Relaxed structures: LaScO3

In LaScO3, one Sc atom in 12 was replaced by Mg or Ti. All runs used one cell of 60 atoms, in which the atoms and the lattice relaxed.

LaScO3 (P-6m2), relaxed in r2SCAN+SOC:
{"group": "P-6m2", "cell": {"a": 5.978, "c": 3.011}, "sites": [["La", "1f", "2/3", "1/3", 0.5], ["O", "3j", 0.0305, 0.5153, 0], ["Sc", "1d", "1/3", "2/3", 0.5]]}

Mg substituting for Sc in LaScO3 (P-6m2), 1 in 12, relaxed in r2SCAN:
{"group": "P-62m", "cell": {"a": 10.347, "c": 12.069}, "sites": [["La", "3f", 0, 0.3253, 0], ["La", "3g", 0, 0.3324, 0.5], ["La", "6i", 0, 0.3334, 0.2501], ["Mg", "1a", 0, 0, 0], ["O", "6i", 0, 0.1518, 0.3761], ["O", "6i", 0, 0.1531, 0.129], ["O", "12l", 0.1827, 0.5156, 0.3752], ["O", "12l", 0.183, 0.5142, 0.1248], ["Sc", "1b", 0, 0, 0.5], ["Sc", "2c", "1/3", "2/3", 0], ["Sc", "2d", "1/3", "2/3", 0.5], ["Sc", "2e", 0, 0, 0.2466], ["Sc", "4h", "1/3", "2/3", 0.2496]]}

Mg substituting for Sc in LaScO3 (P-6m2), 1 in 12, relaxed in PBEsol:
{"group": "P-62m", "cell": {"a": 10.275, "c": 11.991}, "sites": [["La", "3f", 0, 0.3258, 0], ["La", "3g", 0, 0.3324, 0.5], ["La", "6i", 0, 0.3334, 0.2502], ["Mg", "1a", 0, 0, 0], ["O", "6i", 0, 0.152, 0.3761], ["O", "6i", 0, 0.1537, 0.1294], ["O", "12l", 0.1825, 0.5154, 0.3752], ["O", "12l", 0.1826, 0.5141, 0.1248], ["Sc", "1b", 0, 0, 0.5], ["Sc", "2c", "1/3", "2/3", 0], ["Sc", "2d", "1/3", "2/3", 0.5], ["Sc", "2e", 0, 0, 0.247], ["Sc", "4h", "1/3", "2/3", 0.2496]]}

Mg substituting for Sc in LaScO3 (P-6m2), 1 in 12, relaxed in r2SCAN+SOC:
{"group": "P-62m", "cell": {"a": 10.345, "c": 12.068}, "sites": [["La", "3f", 0, 0.3252, 0], ["La", "3g", 0, 0.3324, 0.5], ["La", "6i", 0, 0.3335, 0.2501], ["Mg", "1a", 0, 0, 0], ["O", "6i", 0, 0.1518, 0.3761], ["O", "6i", 0, 0.1531, 0.129], ["O", "12l", 0.1826, 0.5156, 0.3752], ["O", "12l", 0.183, 0.5142, 0.1248], ["Sc", "1b", 0, 0, 0.5], ["Sc", "2c", "1/3", "2/3", 0], ["Sc", "2d", "1/3", "2/3", 0.5], ["Sc", "2e", 0, 0, 0.2466], ["Sc", "4h", "1/3", "2/3", 0.2496]]}

Ti substituting for Sc in LaScO3 (P-6m2), 1 in 12, relaxed in r2SCAN:
{"group": "P-62m", "cell": {"a": 10.343, "c": 11.989}, "sites": [["La", "3f", 0, 0.3329, 0], ["La", "3g", 0, 0.3332, 0.5], ["La", "6i", 0, 0.3327, 0.2495], ["O", "6i", 0, 0.1453, 0.1168], ["O", "6i", 0, 0.151, 0.373], ["O", "12l", 0.1812, 0.5153, 0.3746], ["O", "12l", 0.1827, 0.5143, 0.1252], ["Sc", "1b", 0, 0, 0.5], ["Sc", "2c", "1/3", "2/3", 0], ["Sc", "2d", "1/3", "2/3", 0.5], ["Sc", "2e", 0, 0, 0.2485], ["Sc", "4h", "1/3", "2/3", 0.25], ["Ti", "1a", 0, 0, 0]]}

Ti substituting for Sc in LaScO3 (P-6m2), 1 in 12, relaxed in PBEsol:
{"group": "P-62m", "cell": {"a": 10.273, "c": 11.907}, "sites": [["La", "3f", 0, 0.3331, 0], ["La", "3g", 0, 0.3331, 0.5], ["La", "6i", 0, 0.3326, 0.2494], ["O", "6i", 0, 0.1456, 0.117], ["O", "6i", 0, 0.1512, 0.373], ["O", "12l", 0.181, 0.5149, 0.3746], ["O", "12l", 0.1825, 0.5141, 0.1252], ["Sc", "1b", 0, 0, 0.5], ["Sc", "2c", "1/3", "2/3", 0], ["Sc", "2d", "1/3", "2/3", 0.5], ["Sc", "2e", 0, 0, 0.2486], ["Sc", "4h", "1/3", "2/3", 0.25], ["Ti", "1a", 0, 0, 0]]}

Ti substituting for Sc in LaScO3 (P-6m2), 1 in 12, relaxed in r2SCAN+SOC:
{"group": "P-62m", "cell": {"a": 10.342, "c": 11.989}, "sites": [["La", "3f", 0, 0.3329, 0], ["La", "3g", 0, 0.3332, 0.5], ["La", "6i", 0, 0.3327, 0.2495], ["O", "6i", 0, 0.1453, 0.1168], ["O", "6i", 0, 0.151, 0.373], ["O", "12l", 0.1812, 0.5152, 0.3746], ["O", "12l", 0.1827, 0.5143, 0.1252], ["Sc", "1b", 0, 0, 0.5], ["Sc", "2c", "1/3", "2/3", 0], ["Sc", "2d", "1/3", "2/3", 0.5], ["Sc", "2e", 0, 0, 0.2485], ["Sc", "4h", "1/3", "2/3", 0.25], ["Ti", "1a", 0, 0, 0]]}
